Relaxed structures: TiAu5

Hydrostatic pressure was applied to TiAu5. The atoms and the lattice relaxed at each pressure.

TiAu5 (Cmmm), spin-polarized, relaxed in HSEsol:
{"group": "Cmmm", "cell": {"a": 4.151, "b": 12.382, "c": 3.926}, "sites": [["Au", "2c", 0, 0.5, 0.5], ["Au", "4i", 0, 0.3371, 0], ["Au", "4j", 0, 0.1622, 0.5], ["Ti", "2a", 0, 0, 0]]}

TiAu5 (Cmmm), at 5 GPa, spin-polarized, relaxed in r2SCAN:
{"group": "Cmmm", "cell": {"a": 4.161, "b": 12.301, "c": 3.935}, "sites": [["Au", "2c", 0, 0.5, 0.5], ["Au", "4i", 0, 0.3372, 0], ["Au", "4j", 0, 0.1619, 0.5], ["Ti", "2a", 0, 0, 0]]}

TiAu5 (Cmmm), at 5 GPa, spin-polarized, relaxed in PBEsol:
{"group": "Cmmm", "cell": {"a": 4.131, "b": 12.069, "c": 3.932}, "sites": [["Au", "2c", 0, 0.5, 0.5], ["Au", "4i", 0, 0.3372, 0], ["Au", "4j", 0, 0.162, 0.5], ["Ti", "2a", 0, 0, 0]]}

TiAu5 (Cmmm), at 5 GPa, spin-polarized, relaxed in HSEsol:
{"group": "Cmmm", "cell": {"a": 4.108, "b": 12.273, "c": 3.89}, "sites": [["Au", "2c", 0, 0.5, 0.5], ["Au", "4i", 0, 0.3369, 0], ["Au", "4j", 0, 0.1624, 0.5], ["Ti", "2a", 0, 0, 0]]}

TiAu5 (Cmmm), at 10 GPa, spin-polarized, relaxed in r2SCAN:
{"group": "Cmmm", "cell": {"a": 4.116, "b": 12.203, "c": 3.906}, "sites": [["Au", "2c", 0, 0.5, 0.5], ["Au", "4i", 0, 0.337, 0], ["Au", "4j", 0, 0.1622, 0.5], ["Ti", "2a", 0, 0, 0]]}

TiAu5 (Cmmm), at 10 GPa, spin-polarized, relaxed in PBEsol:
{"group": "Cmmm", "cell": {"a": 4.091, "b": 11.987, "c": 3.904}, "sites": [["Au", "2c", 0, 0.5, 0.5], ["Au", "4i", 0, 0.337, 0], ["Au", "4j", 0, 0.1622, 0.5], ["Ti", "2a", 0, 0, 0]]}

TiAu5 (Cmmm), at 10 GPa, spin-polarized, relaxed in HSEsol:
{"group": "Cmmm", "cell": {"a": 4.071, "b": 12.189, "c": 3.856}, "sites": [["Au", "2c", 0, 0.5, 0.5], ["Au", "4i", 0, 0.3367, 0], ["Au", "4j", 0, 0.1625, 0.5], ["Ti", "2a", 0, 0, 0]]}

TiAu5 (Cmmm), at 15 GPa, spin-polarized, relaxed in r2SCAN:
{"group": "Cmmm", "cell": {"a": 4.079, "b": 12.114, "c": 3.881}, "sites": [["Au", "2c", 0, 0.5, 0.5], ["Au", "4i", 0, 0.3369, 0], ["Au", "4j", 0, 0.1624, 0.5], ["Ti", "2a", 0, 0, 0]]}

TiAu5 (Cmmm), at 15 GPa, spin-polarized, relaxed in PBEsol:
{"group": "Cmmm", "cell": {"a": 4.057, "b": 11.914, "c": 3.878}, "sites": [["Au", "2c", 0, 0.5, 0.5], ["Au", "4i", 0, 0.3369, 0], ["Au", "4j", 0, 0.1623, 0.5], ["Ti", "2a", 0, 0, 0]]}

TiAu5 (Cmmm), at 15 GPa, spin-polarized, relaxed in HSEsol:
{"group": "Cmmm", "cell": {"a": 4.038, "b": 12.117, "c": 3.826}, "sites": [["Au", "2c", 0, 0.5, 0.5], ["Au", "4i", 0, 0.3366, 0], ["Au", "4j", 0, 0.1625, 0.5], ["Ti", "2a", 0, 0, 0]]}

TiAu5 (Cmmm), at 20 GPa, spin-polarized, relaxed in r2SCAN:
{"group": "Cmmm", "cell": {"a": 4.045, "b": 12.034, "c": 3.859}, "sites": [["Au", "2c", 0, 0.5, 0.5], ["Au", "4i", 0, 0.3368, 0], ["Au", "4j", 0, 0.1625, 0.5], ["Ti", "2a", 0, 0, 0]]}

TiAu5 (Cmmm), at 20 GPa, spin-polarized, relaxed in PBEsol:
{"group": "Cmmm", "cell": {"a": 4.026, "b": 11.847, "c": 3.855}, "sites": [["Au", "2c", 0, 0.5, 0.5], ["Au", "4i", 0, 0.3368, 0], ["Au", "4j", 0, 0.1624, 0.5], ["Ti", "2a", 0, 0, 0]]}

TiAu5 (Cmmm), at 20 GPa, spin-polarized, relaxed in HSEsol:
{"group": "Cmmm", "cell": {"a": 4.008, "b": 12.043, "c": 3.803}, "sites": [["Au", "2c", 0, 0.5, 0.5], ["Au", "4i", 0, 0.3365, 0], ["Au", "4j", 0, 0.1625, 0.5], ["Ti", "2a", 0, 0, 0]]}

TiAu5 (Cmmm), at 20 GPa, spin-polarized, relaxed in HSE06:
{"group": "Cmmm", "cell": {"a": 4.045, "b": 12.108, "c": 3.84}, "sites": [["Au", "2c", 0, 0.5, 0.5], ["Au", "4i", 0, 0.3366, 0], ["Au", "4j", 0, 0.1626, 0.5], ["Ti", "2a", 0, 0, 0]]}
